Computed properties of ZrVAlN (P-6m2)

ZrVAlN was derived from ZrTiAlN (P-6m2; itself made from Ti2AlN by substitution) by replacing Ti by V.

PBEsol: plane-wave DFT (Quantum ESPRESSO), gave the structure
MACE-MPA-0: machine-learned potential, relaxed for itself

Computing times, on virtual CPUs of a shared server
Method | k-points | One run
PBEsol (Quantum ESPRESSO) | 15×15×3 | 1.9 min on 2 CPUs
MACE-MPA-0 | n/a | under 1 s on 1 CPU
One run is the wall time to compute the 8-atom cell from scratch, at fixed geometry with those k-points, plus any analysis of its bands, orbitals and charges, which differs between methods.

The density of states is a broadened average over interpolated bands, and can be 20% or more from the value at the Fermi level itself.

data_ZrVAlN
_symmetry_space_group_name_H-M 'P-6m2'
_symmetry_Int_Tables_number 187
_cell_length_a 3.048
_cell_length_b 3.048
_cell_length_c 13.685
_cell_angle_alpha 90
_cell_angle_beta 90
_cell_angle_gamma 120
loop_
_atom_site_label
_atom_site_fract_x
_atom_site_fract_y
_atom_site_fract_z
N1 0 0 0.2732
Al1 0.3333 0.6667 0.5
Al2 0.6667 0.3333 0
V1 0.6667 0.3333 0.346
Zr1 0.3333 0.6667 0.1747

At 0 K, MACE-MPA-0 finds no imaginary vibration in a supercell of 32 atoms.

Property | PBEsol | MACE-MPA-0
Formation energy (eV/atom) | −0.954 | −0.824
Volume per atom (Å³) | 13.76 | 14.00
Bulk modulus (GPa) | n/a | 153
Density of states at E_F (states/eV per atom) | 0.79 | n/a

It has no band gap in PBEsol, and the states at the Fermi level are mainly V d.